Relaxed structures: SnGe3

In SnGe3, every Sn atom was replaced by Si or Pb. Each began in the structure of SnGe3, and the atoms and the lattice relaxed within its symmetry.

SnGe3 (P-6m2), relaxed in PBEsol (VASP):
{"group": "P-6m2", "cell": {"a": 4.161, "c": 13.675}, "sites": [["Ge", "2g", 0, 0, 0.1472], ["Ge", "2g", 0, 0, 0.3262], ["Ge", "2h", "1/3", "2/3", 0.091], ["Sn", "2i", "2/3", "1/3", 0.3967]]}

SnGe3 (P-6m2), relaxed in r2SCAN+rVV10 (VASP):
{"group": "P-6m2", "cell": {"a": 4.159, "c": 13.682}, "sites": [["Ge", "2g", 0, 0, 0.1474], ["Ge", "2g", 0, 0, 0.3261], ["Ge", "2h", "1/3", "2/3", 0.0909], ["Sn", "2i", "2/3", "1/3", 0.3966]]}

SiGe3 (P-6m2), relaxed in PBEsol (VASP):
{"group": "P-6m2", "cell": {"a": 3.953, "c": 12.991}, "sites": [["Ge", "2g", 0, 0, 0.1596], ["Ge", "2g", 0, 0, 0.3481], ["Ge", "2h", "1/3", "2/3", 0.0949], ["Si", "2i", "2/3", "1/3", 0.4088]]}

PbGe3 (P-6m2), relaxed in PBE (GPAW):
{"group": "P-6m2", "cell": {"a": 4.296, "c": 14.199}, "sites": [["Ge", "2g", 0, 0, 0.143], ["Ge", "2g", 0, 0, 0.3181], ["Ge", "2h", "1/3", "2/3", 0.0895], ["Pb", "2i", "2/3", "1/3", 0.3935]]}

PbGe3 (P-6m2), relaxed in r2SCAN+rVV10 (VASP):
{"group": "P-6m2", "cell": {"a": 4.223, "c": 13.98}, "sites": [["Ge", "2g", 0, 0, 0.1433], ["Ge", "2g", 0, 0, 0.318], ["Ge", "2h", "1/3", "2/3", 0.0893], ["Pb", "2i", "2/3", "1/3", 0.3942]]}

PbGe3 (P-6m2), held on the lattice of SnGe3, relaxed in PBEsol (VASP):
{"group": "P-6m2", "cell": {"a": 4.165, "c": 13.655}, "sites": [["Ge", "2g", 0, 0, 0.1416], ["Ge", "2g", 0, 0, 0.3179], ["Ge", "2h", "1/3", "2/3", 0.09], ["Pb", "2i", "2/3", "1/3", 0.3941]]}

PbGe3 (P-6m2), held on the lattice of SnGe3, relaxed in PBE (GPAW):
{"group": "P-6m2", "cell": {"a": 4.232, "c": 13.869}, "sites": [["Ge", "2g", 0, 0, 0.1422], ["Ge", "2g", 0, 0, 0.3186], ["Ge", "2h", "1/3", "2/3", 0.09], ["Pb", "2i", "2/3", "1/3", 0.3939]]}
